Relaxed structures: HfPtNiIn

The outermost plane of In on both faces of a (110) film of HfPtNiIn was replaced by Ga, Cd or Sn. The film has 16 atoms in its cell. They relaxed, at the in-plane lattice that an earlier step gave it.

A (110) film of HfPtNiIn, about 9 Å thick, relaxed in PBEsol:
16
Lattice="6.3943 0 0 0 4.5215 0 0 0 19.7823" pbc="T T F"
In 6.364 2.261 6.287
Hf 3.173 2.261 6.524
Pt 1.64 0 6.643
Ni 4.775 0 6.76
Ni 1.619 2.261 8.615
Pt 4.787 2.261 8.668
Hf 0.019 0 8.752
In 3.201 0 8.871
In 0.004 2.261 10.911
Hf 3.216 2.261 11.03
Pt 1.59 0 11.115
Ni 4.816 0 11.167
Ni 1.578 2.261 13.022
Pt 4.837 2.261 13.14
Hf 6.37 0 13.259
In 3.167 0 13.496

A (110) film of HfPtNiIn, about 9 Å thick, with Ga for the outermost In, relaxed in PBEsol:
16
Lattice="6.3943 0 0 0 4.5215 0 0 0 20.21" pbc="T T F"
Hf 3.127 2.261 6.733
Ga 0.028 2.261 6.771
Pt 1.52 0 6.86
Ni 4.913 0 6.984
Ni 1.625 2.261 8.802
Pt 4.78 2.261 8.837
Hf 0.005 0 9.02
In 3.184 0 9.04
Hf 3.202 2.261 11.19
In 6.381 2.261 11.17
Pt 1.583 0 11.373
Ni 4.822 0 11.408
Ni 1.716 2.261 13.226
Ga 3.226 0 13.439
Pt 4.717 2.261 13.35
Hf 6.324 0 13.477

A (110) film of HfPtNiIn, about 9 Å thick, with Cd for the outermost In, relaxed in PBEsol:
16
Lattice="6.3943 0 0 0 4.5215 0 0 0 20.21" pbc="T T F"
Cd 6.357 2.261 6.527
Pt 1.65 0 6.843
Hf 3.163 2.261 6.792
Ni 4.762 0 6.99
Hf 0.028 0 8.94
Ni 1.614 2.261 8.903
Pt 4.801 2.261 8.914
In 3.203 0 9.073
In 0.006 2.261 11.137
Pt 1.604 0 11.296
Ni 4.811 0 11.307
Hf 3.225 2.261 11.27
Ni 1.565 2.261 13.22
Hf 6.36 0 13.418
Pt 4.847 2.261 13.367
Cd 3.159 0 13.683

A (110) film of HfPtNiIn, about 9 Å thick, with Sn for the outermost In, relaxed in PBEsol:
16
Lattice="6.3943 0 0 0 4.5215 0 0 0 20.21" pbc="T T F"
Sn 6.345 2.261 6.442
Hf 3.192 2.261 6.752
Pt 1.654 0 6.858
Ni 4.774 0 6.966
Ni 1.512 2.261 8.752
Pt 4.846 2.261 8.875
Hf 0.034 0 9.001
In 3.219 0 9.072
In 0.022 2.261 11.138
Hf 3.232 2.261 11.209
Pt 1.649 0 11.334
Ni 4.709 0 11.458
Ni 1.577 2.261 13.244
Pt 4.851 2.261 13.352
Hf 6.389 0 13.458
Sn 3.148 0 13.768
